Ta4HfNbC6 (Cmmm)

This crystal was derived from Ta2NbC3 (I4/mmm; itself made from TaC by substitution) by replacing 50% of the Nb by Hf in an ordered pattern.

How was it computed?
The geometry is from PBE (GPAW, 500 eV cutoff) under symmetry constraints. Values from the machine-learned potential PET-OMat-S follow a separate relaxation.

Computing times, on virtual CPUs of a shared server
Method | k-points | One run
PBE (GPAW) | 7×7×7 | 3.2 min on 6 CPUs
LAK (VASP) | 7×7×7 | not given
PET-OMat-S | n/a | under 1 s on 1 CPU
One run is the wall time to compute the 12-atom cell from scratch, at fixed geometry with those k-points, plus any analysis of its bands, orbitals and charges, which differs between methods.

The density of states is a broadened average over interpolated bands, and can be 20% or more from the value at the Fermi level itself. The orbitals' densities at the program's own Fermi level add up to more than the PBE density of states. Two such values in three are over 10% too low, and some by half. The formation energy's elemental references include diamond-cubic C.

Where are the atoms?
The crystal is orthorhombic (Cmmm). Its primitive cell in extended XYZ format, in Å:
12
Lattice="3.1856 0 -3.1856 3.1874 0 3.1874 1.5928 -6.748 -1.5928" pbc="T T T"
C 3.186 -4.48 0.001
C 3.186 -4.473 -3.186
C 0 0 0
C 3.187 0 0.001
C 1.593 -2.275 -1.593
C 4.779 -2.268 -1.592
Hf 1.593 0 -1.593
Nb 1.594 0 1.594
Ta 3.187 -2.241 0.001
Ta 3.186 -2.241 -3.186
Ta 1.593 -4.507 -1.593
Ta 4.779 -4.507 -1.592

What is known of its stability?
At 0 K, PET-OMat-S finds no imaginary vibration in a supercell of 48 atoms.

What does the calculation predict?
Formation energy (eV/atom): PBE gives −0.710, PET-OMat-S gives −0.692
Volume per atom (Å³): PBE gives 11.42, PET-OMat-S gives 11.45
Bulk modulus (GPa): PET-OMat-S gives 293
Density of states within 0.4 eV of E_F (states/eV per atom): PBE gives 0.31

It has no band gap in PBE.